Crystal record: Ga10Sb7PAs2 (Pm)

Ga10Sb7PAs2 was modelled from Ga5P4As (R3m; itself made from GaP by substitution) by replacing 87.5% of the P by Sb in an ordered pattern.

PBEsol: plane-wave DFT, gave the structure
PET-MAD-S 1.6: machine-learned potential, relaxed for itself

Computing times, on virtual CPUs of a shared Intel Xeon (Granite Rapids) server
Method | k-points | One run
PBEsol | 5×3×1 | 5.4 min on 1 CPU
PET-MAD-S 1.6 | n/a | under 1 s on 1 CPU
One run is the wall time to compute the 20-atom cell from scratch, at fixed geometry with those k-points, plus any analysis of its bands, orbitals and charges, which differs between methods.

The formation energy's elemental references include orthorhombic P.

Method | Formation energy (eV/atom) | Volume per atom (Å³) | Bulk modulus (GPa)
PBEsol | −0.148 | 26.46 | n/a
PET-MAD-S 1.6 | −0.270 | 26.75 | 54

It has no band gap in PBEsol.

At 0 K, PET-MAD-S 1.6 finds no imaginary vibration at the zone centre. Its PBEsol energy of mixing from Ga5P4As and Ga5Sb4As in the R3m structure is +17 meV/atom.

The crystal is monoclinic (Pm). Its primitive cell in POSCAR format:
Ga10Sb7PAs2
1.0
-3.6655 2.1163 0
-3.644 -6.3116 0.0111
1.2016 2.0812 17.1544
Sb P Ga As
7 1 10 2
Direct
0 0.951 0.8525
0.5 0.0566 0.6517
0 0.546 0.6546
0 0.1483 0.442
0.5 0.6476 0.4485
0.5 0.844 0.0534
0 0.356 0.05
0.5 0.4511 0.8517
0 0.002 0.0046
0.5 0.4948 0.9902
0.5 0.1242 0.806
0 0.5828 0.8086
0 0.1986 0.5944
0.5 0.7009 0.6027
0 0.7946 0.3928
0.5 0.2983 0.388
0.5 0.8989 0.2076
0 0.4053 0.2046
0 0.7494 0.2506
0.5 0.2496 0.2452